Relaxed structures: Al3PAsSb

One point defect at a time was put into Al3PAsSb: Sb vacancy; P-on-Sb antisite; O interstitial. The perfect cell has 36 atoms. Its lattice was held, and the atoms relaxed.

A neutral Sb vacancy in Al3PAsSb (Cm), 36-atom cell, spin-polarized, relaxed in PBEsol (VASP):
35
Lattice="6.1193 -4.3067 5.2123 6.1193 4.3067 -5.2123 0 4.9071 10.4246" pbc="T T T"
Al 6.096 4.289 -5.027
P 6.101 3.039 -3.003
Al 8.132 3.588 -1.811
Al 4.08 3.652 -1.804
Al 8.183 -0.018 0.185
Al 4.08 0.078 0.187
As 8.116 2.451 0.42
As 4.08 2.554 0.439
Al 6.113 3.197 1.712
P 8.178 -1.268 2.209
P 4.08 -1.169 2.224
P 6.075 5.517 2.167
Al 6.147 -0.719 3.402
Al 4.08 5.934 3.438
Al 8.124 5.977 3.385
Sb 1.781 1.863 4.011
Sb 6.378 1.863 4.011
Al 4.08 2.428 5.364
Al 8.773 2.446 5.371
Al 11.624 2.446 5.371
As 6.163 -1.856 5.633
As 8.197 4.906 5.606
As 4.08 4.893 5.669
Al 4.08 -1.029 6.572
Al 6.141 5.618 6.839
Al 8.165 -1.11 6.924
P 4.08 1.157 7.426
P 8.203 1.211 7.379
Al 6.154 1.67 8.597
Sb 2.042 4.272 9.122
Sb 6.117 4.272 9.122
Sb 10.199 4.272 9.057
As 6.082 0.599 10.818
Al 4.08 1.434 12.016
Al 8.137 1.311 12.051

A neutral P-on-Sb antisite in Al3PAsSb (Cm), 36-atom cell, relaxed in PBEsol (VASP):
36
Lattice="6.1193 -4.3067 5.2123 6.1193 4.3067 -5.2123 0 4.9071 10.4246" pbc="T T T"
Al 6.124 4.335 -5.007
P 6.112 3.081 -2.98
Al 8.179 3.525 -1.781
Al 8.154 0.028 0.205
Al 4.08 0.06 0.173
As 4.08 2.536 0.396
As 8.185 2.482 0.477
Al 6.112 3.206 1.632
Al 10.199 3.091 1.818
P 6.092 5.528 2.133
P 4.08 -1.241 2.182
P 8.167 -1.226 2.233
Al 6.099 -0.782 3.431
Al 10.199 -0.587 3.437
Al 4.08 5.977 3.392
Al 8.142 5.992 3.371
Sb 2.017 1.828 3.905
Sb 6.142 1.828 3.905
P 10.199 1.824 3.911
Al 8.308 2.434 5.274
Al 12.09 2.434 5.274
Al 4.08 2.446 5.43
As 4.08 4.925 5.633
As 8.162 4.913 5.595
As 6.093 -1.825 5.689
Al 8.166 -1.101 6.844
Al 6.117 5.663 6.841
P 8.187 1.221 7.345
P 4.08 1.143 7.435
Al 6.136 1.685 8.584
Sb 2.035 4.285 9.108
Sb 6.124 4.285 9.108
Sb 10.199 4.287 9.108
As 6.116 0.606 10.807
Al 4.08 1.355 12.019
Al 8.161 1.356 12.053

A neutral O interstitial in Al3PAsSb (Cm), 36-atom cell, relaxed in PBEsol (VASP):
37
Lattice="6.1193 -4.3067 5.2123 6.1193 4.3067 -5.2123 0 4.9071 10.4246" pbc="T T T"
P 6.082 3.074 -3.052
Al 8.12 3.521 -1.861
Al 4.071 3.58 -1.81
Al 4.09 0.022 0.202
Al 8.119 -0.032 0.152
Al 12.217 0.064 0.169
As 8.006 2.4 0.318
As 4.015 2.483 0.396
Al 10.019 3.098 1.471
Al 6.048 3.187 1.604
P 6.023 5.501 2.116
P 4.078 -1.238 2.203
P 8.158 -1.225 2.207
Al 7.988 5.976 3.343
Al 6.111 -0.763 3.399
Al 4.092 6.014 3.392
Sb 10.169 1.894 3.843
Sb 1.984 1.819 3.858
Sb 6.109 1.844 3.897
Al 4.025 2.551 5.308
Al 8.154 2.51 5.395
Al 12.208 2.536 5.364
As 6.064 -1.786 5.624
As 4.098 4.987 5.629
As 8.187 4.967 5.59
Al 8.11 -1.087 6.827
Al 6.155 5.674 6.813
P 3.707 1.092 7.147
P 8.241 1.214 7.386
O 4.966 1.007 8.148
Al 6.404 1.689 8.802
Sb 6.092 4.28 9.067
Sb 10.187 4.309 9.079
Sb 2.049 4.247 9.168
As 6.235 0.649 10.995
Al 4.108 1.379 12.022
Al 8.244 1.362 12.17
